C2P2Te3 (Pnma)

C2P2Te3 was modelled from C2N2S3 (Pnma) by replacing S by Te, then replacing N by P.

How was it computed?
We optimised the atoms and lattice with plane-wave r2SCAN+rVV10 in our DFT code, keeping the symmetry. We then ran the hybrid HSE06 (our DFT code) and mTASK (VASP) on the result. For comparison we relaxed it with rVV10 (our DFT code).

Computing times, on virtual CPUs of a shared AMD EPYC server
Method | k-points | One run
r2SCAN+rVV10 (our DFT code) | 3×2×6 | 2.5 min on 8 CPUs
r2SCAN+rVV10 (VASP) | 3×2×6 | not given
rVV10 (our DFT code) | 3×2×6 | 3.1 min on 4 CPUs
mTASK (VASP) | 3×2×6 | not given
r2SCAN (our DFT code) | 3×2×6 | 2.4 min on 2 CPUs
r2SCAN0 (VASP) | 2×1×4 | not given
HSE06 (our DFT code) | 2×1×3 | 55 s on 4 CPUs
One run is the wall time to compute the 28-atom cell from scratch, at fixed geometry with those k-points, plus any analysis of its bands, orbitals and charges, which differs between methods. Semilocal runs correct the energies, forces and stresses of HSE06 (our DFT code) for a coarse k-mesh, and a single run's time leaves them out.

An atom moved by 1.2 Å as the cell relaxed, so its bonds may not be those that it was built with. Spin-orbit coupling is left out of the properties listed below, though the crystal holds Te. The formation energy's elemental references include diamond-cubic C and orthorhombic P. mTASK is a more strongly nonlocal form of the meta-GGA TASK, made for the gaps of low-dimensional materials. The HSE06 k-mesh is coarse, which can put its gap about 0.05 eV off.

Where are the atoms?
Orthorhombic, Pnma (No. 62), with a = 10.818 Å, b = 15.041 Å, c = 4.916 Å
C 8d (0.1344, 0.6151, 0.023)
P 8d (0.2332, 0.5923, 0.252)
Te 4c (0.1514, 1/4, 0.914), 8d (0.4970, 0.1296, 0.251)

What does the calculation predict?
Property | r2SCAN+rVV10 | HSE06 | rVV10 | mTASK
Band gap (eV) | 0.39 | 0.59 | 0.23 | 0.60
Formation energy (eV/atom) | 0.888 | n/a | 0.809 | n/a
Volume per atom (Å³) | 28.57 | n/a | 29.01 | n/a
Harmonic-mean electron mass (m_e) | 0.389 | 0.325 | n/a | n/a
Harmonic-mean hole mass (m_e) | 1.17 | 0.98 | n/a | n/a

In r2SCAN+rVV10 the gap is indirect; the valence edge is mainly Te p and P p; the conduction edge is mainly Te p and C p. r2SCAN0 typically makes a semiconductor's gap 0.7 eV too wide. The hybrid r2SCAN0 in the program VASP disagrees on the band gap, giving 1.15 eV.

What is known of its stability?
In r2SCAN+rVV10 it is unstable against its elements.